Relaxed structures: HfNi2Sb

Films of HfNi2Sb with (10-10) faces were cut to different thicknesses. Each has the bulk's composition, and bare surfaces. Indices refer to the conventional cell of the ordered crystal (P63/mmc). The in-plane lattice was held at the bulk's, and all atoms relaxed.

The (10-10) surface of HfNi2Sb (P63/mmc), 3.6 Å film, relaxed in r2SCAN (VASP):
8
Lattice="4.1736 0 0 0 8.2238 0 0 0 15.4061" pbc="T T F"
Ni 0 4.916 6.364
Ni 0 7.419 6.364
Hf 0 2.056 7.031
Sb 2.087 0 7.703
Sb 2.087 4.112 7.703
Hf 0 6.168 8.375
Ni 0 0.805 9.042
Ni 0 3.307 9.042

The (10-10) surface of HfNi2Sb (P63/mmc), 3.6 Å film, relaxed in PBEsol (VASP):
8
Lattice="4.1675 0 0 0 8.1253 0 0 0 15.4061" pbc="T T F"
Ni 0 4.858 6.385
Ni 0 7.33 6.385
Hf 0 2.031 6.997
Sb 2.084 0 7.703
Sb 2.084 4.063 7.703
Hf 0 6.094 8.409
Ni 0 0.795 9.021
Ni 0 3.268 9.021

The (10-10) surface of HfNi2Sb (P63/mmc), 7.2 Å film, relaxed in r2SCAN (VASP):
16
Lattice="4.1736 0 0 0 8.2238 0 0 0 19.0153" pbc="T T F"
Ni 0 5.013 6.732
Ni 0 7.323 6.732
Hf 0 2.056 7.005
Sb 2.087 0.038 7.425
Sb 2.087 4.074 7.425
Hf 0 6.168 9.03
Ni 0 0.705 9.08
Ni 0 3.407 9.08
Ni 2.087 4.817 9.936
Ni 2.087 7.519 9.936
Hf 2.087 2.056 9.985
Sb 0 4.15 11.59
Sb 0 8.186 11.59
Hf 2.087 6.168 12.01
Ni 2.087 0.901 12.283
Ni 2.087 3.211 12.283

The (10-10) surface of HfNi2Sb (P63/mmc), 7.2 Å film, relaxed in PBEsol (VASP):
16
Lattice="4.1675 0 0 0 8.1253 0 0 0 19.0153" pbc="T T F"
Ni 0 4.942 6.722
Ni 0 7.246 6.722
Hf 0 2.031 6.994
Sb 2.084 0.032 7.446
Sb 2.084 4.031 7.446
Hf 0 6.094 9.016
Ni 0 0.699 9.078
Ni 0 3.363 9.078
Ni 2.084 4.762 9.937
Ni 2.084 7.426 9.937
Hf 2.084 2.031 9.999
Sb 0 4.095 11.569
Sb 0 8.093 11.569
Hf 2.084 6.094 12.022
Ni 2.084 0.88 12.294
Ni 2.084 3.183 12.294

The (10-10) surface of HfNi2Sb (P63/mmc), 10.8 Å film, relaxed in r2SCAN (VASP):
24
Lattice="4.1736 0 0 0 8.2238 0 0 0 22.6245" pbc="T T F"
Ni 0 5.002 6.676
Ni 0 7.334 6.676
Hf 0 2.056 6.852
Sb 2.087 0.045 7.47
Sb 2.087 4.067 7.47
Ni 0 0.79 8.957
Ni 0 3.322 8.957
Hf 0 6.168 8.956
Ni 2.087 4.865 10.002
Ni 2.087 7.471 10.002
Hf 2.087 2.056 10.161
Sb 0 0 11.312
Sb 0 4.112 11.312
Hf 2.087 6.168 12.464
Ni 2.087 0.753 12.623
Ni 2.087 3.359 12.623
Hf 0 2.056 13.668
Ni 0 4.902 13.667
Ni 0 7.434 13.667
Sb 2.087 4.157 15.154
Sb 2.087 8.179 15.154
Hf 0 6.168 15.773
Ni 0 0.89 15.949
Ni 0 3.222 15.949

The (10-10) surface of HfNi2Sb (P63/mmc), 10.8 Å film, relaxed in PBEsol (VASP):
24
Lattice="4.1675 0 0 0 8.1253 0 0 0 22.6245" pbc="T T F"
Ni 0 4.93 6.683
Ni 0 7.258 6.683
Hf 0 2.031 6.842
Sb 2.084 0.043 7.493
Sb 2.084 4.02 7.493
Ni 0 0.775 8.96
Ni 0 3.287 8.96
Hf 0 6.094 8.962
Ni 2.084 4.804 10.003
Ni 2.084 7.384 10.003
Hf 2.084 2.031 10.165
Sb 0 0 11.312
Sb 0 4.063 11.312
Hf 2.084 6.094 12.46
Ni 2.084 0.741 12.622
Ni 2.084 3.322 12.622
Hf 0 2.031 13.663
Ni 0 4.838 13.665
Ni 0 7.35 13.665
Sb 2.084 4.105 15.131
Sb 2.084 8.083 15.131
Hf 0 6.094 15.783
Ni 0 0.867 15.941
Ni 0 3.195 15.941
